Relaxed structures: WMo

The Mo and W atoms of WMo were arranged in different patterns on the sites that they share. All patterns used one cell of 8 atoms, and the atoms and the lattice relaxed.

WMo (R-3m), relaxed in PBEsol (GPAW):
{"group": "R-3m", "cell": {"a": 8.888, "c": 5.44}, "sites": [["Mo", "3b", 0, 0, 0.5], ["Mo", "9e", 0, 0.5, 0], ["W", "3a", 0, 0, 0], ["W", "9d", 0, 0.5, 0.5]]}

WMo (I41/amd), relaxed in PBEsol (GPAW):
{"group": "I4_1/amd", "origin": 2, "cell": {"a": 6.284, "c": 6.286}, "sites": [["Mo", "8c", 0, 0, 0], ["W", "8d", 0, 0, 0.5]]}
